Cubic SrCr7O12 from first principles

This crystal was derived from SrMn7O12 (R-3) by replacing Mn by Cr.

We optimised the atoms and lattice with plane-wave PBEsol in VASP, keeping the symmetry. For comparison we relaxed it with the machine-learned potential MACE-MPA-0.

Computing times, on virtual CPUs of a shared Intel Xeon server
Method | k-points | One run
PBEsol (VASP) | 6×6×6 | 1.7 min on 8 CPUs
HSEsol (VASP) | 3×3×3 | 40 min on 16 CPUs
MACE-MPA-0 | n/a | under 1 s on 1 CPU
One run is the wall time to compute the 20-atom cell from scratch, at fixed geometry with those k-points, plus any analysis of its bands, orbitals and charges, which differs between methods.

A machine-learned potential finds that this structure, once disturbed, distorts and gains at least 22 meV per atom. The density of states is a broadened average over interpolated bands, and can be 20% or more from the value at the Fermi level itself. The spins were started parallel, and another order may lie lower.

Cubic, Im-3 (No. 204), with a = 7.323 Å
O 24g (0, 0.183, 0.312)
Cr 6b (0, 0, 1/2), 8c (1/4, 1/4, 1/4)
Sr 2a (0, 0, 0)

Formation energy (eV/atom): PBEsol gives −2.028
Spin moment per atom (μB): PBEsol gives 1.00
Volume per atom (Å³): PBEsol gives 9.82, MACE-MPA-0 gives 10.50
Bulk modulus (GPa): MACE-MPA-0 gives 180
Density of states within 0.4 eV of E_F (states/eV per atom): PBEsol gives 0.46

It has no band gap in PBEsol, and the states at the Fermi level are mainly Cr d and O p.

At 0 K, MACE-MPA-0 finds it unstable, with imaginary vibration at the zone centre (down to 120i cm⁻¹).